Relaxed structures: Sr2AuSb

In Sr2AuSb, every Au atom was replaced by Cu or Ag. Each began in the structure of Sr2AuSb, and the atoms and the lattice relaxed within its symmetry.

Sr2AuSb (Fm-3m), relaxed in r2SCAN (VASP):
{"group": "Fm-3m", "cell": {"a": 7.89}, "sites": [["Au", "4a", 0, 0, 0], ["Sb", "4b", 0, 0, 0.5], ["Sr", "8c", 0.25, 0.25, 0.25]]}

Sr2AuSb (Fm-3m), relaxed in PBEsol (Quantum ESPRESSO):
{"group": "Fm-3m", "cell": {"a": 7.76}, "sites": [["Au", "4a", 0, 0, 0], ["Sb", "4b", 0, 0, 0.5], ["Sr", "8c", 0.25, 0.25, 0.25]]}

Sr2AuSb (Fm-3m), relaxed in WC (GPAW):
{"group": "Fm-3m", "cell": {"a": 7.775}, "sites": [["Au", "4a", 0, 0, 0], ["Sb", "4b", 0, 0, 0.5], ["Sr", "8c", 0.25, 0.25, 0.25]]}

Sr2AuSb (Fm-3m), relaxed in r2SCAN+D3(BJ) (GPAW):
{"group": "Fm-3m", "cell": {"a": 7.828}, "sites": [["Au", "4a", 0, 0, 0], ["Sb", "4b", 0, 0, 0.5], ["Sr", "8c", 0.25, 0.25, 0.25]]}

Sr2AuSb (Fm-3m), relaxed in r2SCANh (VASP):
{"group": "Fm-3m", "cell": {"a": 7.887}, "sites": [["Au", "4a", 0, 0, 0], ["Sb", "4b", 0, 0, 0.5], ["Sr", "8c", 0.25, 0.25, 0.25]]}

Sr2CuSb (Fm-3m), relaxed in PBEsol (Quantum ESPRESSO):
{"group": "Fm-3m", "cell": {"a": 7.71}, "sites": [["Cu", "4a", 0, 0, 0], ["Sb", "4b", 0, 0, 0.5], ["Sr", "8c", 0.25, 0.25, 0.25]]}

Sr2CuSb (Fm-3m), relaxed in WC (GPAW):
{"group": "Fm-3m", "cell": {"a": 7.732}, "sites": [["Cu", "4a", 0, 0, 0], ["Sb", "4b", 0, 0, 0.5], ["Sr", "8c", 0.25, 0.25, 0.25]]}

Sr2CuSb (Fm-3m), relaxed in r2SCAN+D3(BJ) (GPAW):
{"group": "Fm-3m", "cell": {"a": 7.777}, "sites": [["Cu", "4a", 0, 0, 0], ["Sb", "4b", 0, 0, 0.5], ["Sr", "8c", 0.25, 0.25, 0.25]]}

Sr2CuSb (Fm-3m), relaxed in r2SCANh (VASP):
{"group": "Fm-3m", "cell": {"a": 7.847}, "sites": [["Cu", "4a", 0, 0, 0], ["Sb", "4b", 0, 0, 0.5], ["Sr", "8c", 0.25, 0.25, 0.25]]}

Sr2CuSb (Fm-3m), relaxed in HSE06 (VASP):
{"group": "Fm-3m", "cell": {"a": 7.881}, "sites": [["Cu", "4a", 0, 0, 0], ["Sb", "4b", 0, 0, 0.5], ["Sr", "8c", 0.25, 0.25, 0.25]]}

Sr2AgSb (Fm-3m), relaxed in PBEsol (Quantum ESPRESSO):
{"group": "Fm-3m", "cell": {"a": 7.817}, "sites": [["Ag", "4a", 0, 0, 0], ["Sb", "4b", 0, 0, 0.5], ["Sr", "8c", 0.25, 0.25, 0.25]]}

Sr2AgSb (Fm-3m), relaxed in WC (GPAW):
{"group": "Fm-3m", "cell": {"a": 7.827}, "sites": [["Ag", "4a", 0, 0, 0], ["Sb", "4b", 0, 0, 0.5], ["Sr", "8c", 0.25, 0.25, 0.25]]}

Sr2AgSb (Fm-3m), relaxed in r2SCAN+D3(BJ) (GPAW):
{"group": "Fm-3m", "cell": {"a": 7.878}, "sites": [["Ag", "4a", 0, 0, 0], ["Sb", "4b", 0, 0, 0.5], ["Sr", "8c", 0.25, 0.25, 0.25]]}

Sr2AgSb (Fm-3m), relaxed in r2SCANh (VASP):
{"group": "Fm-3m", "cell": {"a": 7.942}, "sites": [["Ag", "4a", 0, 0, 0], ["Sb", "4b", 0, 0, 0.5], ["Sr", "8c", 0.25, 0.25, 0.25]]}

Sr2AgSb (Fm-3m), relaxed in HSE06 (VASP):
{"group": "Fm-3m", "cell": {"a": 7.977}, "sites": [["Ag", "4a", 0, 0, 0], ["Sb", "4b", 0, 0, 0.5], ["Sr", "8c", 0.25, 0.25, 0.25]]}

Sr2CuSb (Fm-3m), held on the lattice of Sr2AuSb, relaxed in r2SCAN (VASP):
{"group": "Fm-3m", "cell": {"a": 7.89}, "sites": [["Cu", "4a", 0, 0, 0], ["Sb", "4b", 0, 0, 0.5], ["Sr", "8c", 0.25, 0.25, 0.25]]}

Sr2CuSb (Fm-3m), held on the lattice of Sr2AuSb, relaxed in PBEsol (Quantum ESPRESSO):
{"group": "Fm-3m", "cell": {"a": 7.76}, "sites": [["Cu", "4a", 0, 0, 0], ["Sb", "4b", 0, 0, 0.5], ["Sr", "8c", 0.25, 0.25, 0.25]]}

Sr2CuSb (Fm-3m), held on the lattice of Sr2AuSb, relaxed in WC (GPAW):
{"group": "Fm-3m", "cell": {"a": 7.775}, "sites": [["Cu", "4a", 0, 0, 0], ["Sb", "4b", 0, 0, 0.5], ["Sr", "8c", 0.25, 0.25, 0.25]]}

Sr2CuSb (Fm-3m), held on the lattice of Sr2AuSb, relaxed in r2SCAN+D3(BJ) (GPAW):
{"group": "Fm-3m", "cell": {"a": 7.828}, "sites": [["Cu", "4a", 0, 0, 0], ["Sb", "4b", 0, 0, 0.5], ["Sr", "8c", 0.25, 0.25, 0.25]]}

Sr2CuSb (Fm-3m), held on the lattice of Sr2AuSb, relaxed in r2SCANh (VASP):
{"group": "Fm-3m", "cell": {"a": 7.887}, "sites": [["Cu", "4a", 0, 0, 0], ["Sb", "4b", 0, 0, 0.5], ["Sr", "8c", 0.25, 0.25, 0.25]]}

Sr2CuSb (Fm-3m), held on the lattice of Sr2AuSb, relaxed in HSE06 (VASP):
{"group": "Fm-3m", "cell": {"a": 7.907}, "sites": [["Cu", "4a", 0, 0, 0], ["Sb", "4b", 0, 0, 0.5], ["Sr", "8c", 0.25, 0.25, 0.25]]}
